SrMgCuSb2 (P3m1)

The starting structure is that of YbMg2Bi2 (P-3m1), with half of the Mg replaced by Cu and Yb replaced by Sr and Bi replaced by Sb in one ordered arrangement.

Method
We optimised the atoms and lattice with plane-wave PBEsol in VASP, keeping the symmetry. For comparison we relaxed it with the machine-learned potential PET-OMAD-S.

Computing times, on virtual CPUs of a shared server
Method | k-points | One run
PBEsol (VASP) | 10×10×5 | 3 min on 1 CPU
PET-OMAD-S | n/a | under 1 s on 1 CPU
One run is the wall time to compute the 5-atom cell from scratch, at fixed geometry with those k-points, plus any analysis of its bands, orbitals and charges, which differs between methods.

The density of states is a broadened average over interpolated bands, and can be 20% or more from the value at the Fermi level itself.

Properties
Property | Method and value
Formation energy (eV/atom) | PBEsol gives −0.449, PET-OMAD-S gives −0.463
Volume per atom (Å³) | PBEsol gives 26.85, PET-OMAD-S gives 26.67
Bulk modulus (GPa) | PET-OMAD-S gives 45
Density of states at E_F (states/eV per atom) | PBEsol gives 0.45

It has no band gap in PBEsol. Local-orbital PBE+D3 in the program CP2K has no result, as it failed a test of convergence.

Stability
At 0 K, PET-OMAD-S finds no imaginary vibration in a supercell of 20 atoms.

Structure
The crystal is trigonal (P3m1). Its primitive cell in POSCAR format:
SrMgCuSb2
1.0
4.4452 0 0
-2.2226 3.8497 0
0 0 7.8447
Mg Cu Sr Sb
1 1 1 2
Direct
0 0 0.3878
0.6667 0.3333 0.6164
0.3333 0.6667 0.9984
0 0 0.7344
0.6667 0.3333 0.263